HfPdCuSn (F-43m)

This crystal was modelled from ScPdCuSn (F-43m) by replacing Sc by Hf.

How was it computed?
The geometry is from r2SCAN (our DFT code, 500 eV cutoff) under symmetry constraints. Values from the hybrid HSE06 (our DFT code) and PBEsol (our DFT code) follow a separate relaxation.

Computing times, on virtual CPUs of a shared AMD EPYC server
Method | k-points | One run
r2SCAN (our DFT code) | 11×11×11 | 36 s on 1 CPU
r2SCAN (VASP) | 11×11×11 | not given
PBEsol (our DFT code) | 11×11×11 | 23 s on 1 CPU
TM (VASP) | 11×11×11 | not given
r2SCAN+SOC (our DFT code) | 11×11×11 | 74 s on 1 CPU
HSE06 (our DFT code) | 9×9×9 | 37 s on 6 CPUs
HSE12s (our DFT code) | 9×9×9 | 36 s on 6 CPUs
RPA@r2SCAN (VASP) | n/a | not given
One run is the wall time to compute the 4-atom cell from scratch, at fixed geometry with those k-points, plus any analysis of its bands, orbitals and charges, which differs between methods. The RPA's time for a cell covers about twenty starts of its program, on the primitive cell and several k-meshes, which count as one run.

HSE06 tends to make a metal's bands too wide and its moments too large, so a GGA is often nearer to measurement. The density of states is a broadened average over interpolated bands, and can be 20% or more from the value at the Fermi level itself.

Where are the atoms?
The crystal is cubic (F-43m). Its primitive cell in JSON:
{"lattice_angstrom": [[0.0, 3.2375, 3.2375], [3.2375, 0.0, 3.2375], [3.2375, 3.2375, 0.0]], "species": ["Hf", "Cu", "Pd", "Sn"], "fractional": [[0.0, 0.0, 0.0], [0.25, 0.25, 0.25], [0.75, 0.75, 0.75], [0.5, 0.5, 0.5]]}

What does the calculation predict?
Property | Method and value
Formation energy (eV/atom) | r2SCAN gives −0.423, HSE06 gives −0.538, PBEsol gives −0.461
Volume per atom (Å³) | r2SCAN gives 16.97, HSE06 gives 17.08, PBEsol gives 16.69
Bulk modulus (GPa) | HSE06 gives 145, PBEsol gives 152
Density of states at E_F (states/eV per atom) | r2SCAN gives 0.32, HSE06 gives 0.29, PBEsol gives 0.34
Shear modulus (GPa) | HSE06 gives 37, PBEsol gives 32
Highest phonon at Γ (cm⁻¹) | r2SCAN gives 148, HSE06 gives 148, PBEsol gives 150

It has no band gap in r2SCAN. It has none in HSE06 or HSE12s either. BLYP in the program VASP disagrees on the volume per atom, giving 18.38 Å³.

What is known of its stability?
At 0 K, r2SCAN finds no imaginary vibration at the zone centre, though the machine-learned potential PET-MAD-S 1.6 finds a vibration that is very soft or unstable. The RPA's numerical error is about 5 meV per atom in a crystal with a clear gap and 15 in one without, or at times three times that, so it doesn't resolve smaller differences. In RPA@r2SCAN (VASP), at the r2SCAN geometry, this crystal's formation energy from the elements is −0.469 eV/atom.